Relaxed structures: Ru3Pt

In Ru3Pt, every Ru atom was replaced by Cu, Pd or Au. Each began in the structure of Ru3Pt, and the atoms and the lattice relaxed within its symmetry.

Ru3Pt (Pm-3m), relaxed in PBE (GPAW):
{"group": "Pm-3m", "cell": {"a": 3.84}, "sites": [["Pt", "1b", 0.5, 0.5, 0.5], ["Ru", "3d", 0, 0, 0.5]]}

Ru3Pt (Pm-3m), relaxed in rev-vdW-DF2 (VASP):
{"group": "Pm-3m", "cell": {"a": 3.821}, "sites": [["Pt", "1b", 0.5, 0.5, 0.5], ["Ru", "3d", 0, 0, 0.5]]}

Cu3Pt (Pm-3m), relaxed in PBE (GPAW):
{"group": "Pm-3m", "cell": {"a": 3.737}, "sites": [["Cu", "3d", 0, 0, 0.5], ["Pt", "1b", 0.5, 0.5, 0.5]]}

Cu3Pt (Pm-3m), relaxed in rev-vdW-DF2 (VASP):
{"group": "Pm-3m", "cell": {"a": 3.705}, "sites": [["Cu", "3d", 0, 0, 0.5], ["Pt", "1b", 0.5, 0.5, 0.5]]}

Pd3Pt (Pm-3m), relaxed in rev-vdW-DF2 (VASP):
{"group": "Pm-3m", "cell": {"a": 3.915}, "sites": [["Pd", "3d", 0, 0, 0.5], ["Pt", "1b", 0.5, 0.5, 0.5]]}

PtAu3 (Pm-3m), relaxed in PBE (GPAW):
{"group": "Pm-3m", "cell": {"a": 4.122}, "sites": [["Au", "3d", 0, 0, 0.5], ["Pt", "1b", 0.5, 0.5, 0.5]]}

PtAu3 (Pm-3m), relaxed in rev-vdW-DF2 (VASP):
{"group": "Pm-3m", "cell": {"a": 4.078}, "sites": [["Au", "3d", 0, 0, 0.5], ["Pt", "1b", 0.5, 0.5, 0.5]]}

PtAu3 (Pm-3m), held on the lattice of Ru3Pt, relaxed in PBE (GPAW):
{"group": "Pm-3m", "cell": {"a": 3.84}, "sites": [["Au", "3d", 0, 0, 0.5], ["Pt", "1b", 0.5, 0.5, 0.5]]}

PtAu3 (Pm-3m), held on the lattice of Ru3Pt, relaxed in rev-vdW-DF2 (VASP):
{"group": "Pm-3m", "cell": {"a": 3.821}, "sites": [["Au", "3d", 0, 0, 0.5], ["Pt", "1b", 0.5, 0.5, 0.5]]}
